Relaxed structures: BaSrZn2Sn2

In BaSrZn2Sn2, every Ba atom was replaced by Ca or La. Each began in the structure of BaSrZn2Sn2, and the atoms and the lattice relaxed within its symmetry.

CaSrZn2Sn2 (P-3m1), unstable to distortion according to a learned potential, relaxed in PBEsol (VASP):
{"group": "P-3m1", "cell": {"a": 4.604, "c": 8.205}, "sites": [["Ca", "1a", 0, 0, 0], ["Sn", "2d", "1/3", "2/3", 0.7635], ["Sr", "1b", 0, 0, 0.5], ["Zn", "2d", "1/3", "2/3", 0.2094]]}

LaSrZn2Sn2 (P-3m1), relaxed in PBEsol (VASP):
{"group": "P-3m1", "cell": {"a": 4.538, "c": 8.866}, "sites": [["La", "1a", 0, 0, 0], ["Sn", "2d", "1/3", "2/3", 0.7547], ["Sr", "1b", 0, 0, 0.5], ["Zn", "2d", "1/3", "2/3", 0.2108]]}

CaSrZn2Sn2 (P-3m1), held on the lattice of BaSrZn2Sn2, relaxed in r2SCAN (VASP):
{"group": "P-3m1", "cell": {"a": 4.654, "c": 9.567}, "sites": [["Ca", "1a", 0, 0, 0], ["Sn", "2d", "1/3", "2/3", 0.7599], ["Sr", "1b", 0, 0, 0.5], ["Zn", "2d", "1/3", "2/3", 0.2336]]}

CaSrZn2Sn2 (P-3m1), held on the lattice of BaSrZn2Sn2, relaxed in PBEsol (VASP):
{"group": "P-3m1", "cell": {"a": 4.623, "c": 9.307}, "sites": [["Ca", "1a", 0, 0, 0], ["Sn", "2d", "1/3", "2/3", 0.7607], ["Sr", "1b", 0, 0, 0.5], ["Zn", "2d", "1/3", "2/3", 0.2262]]}
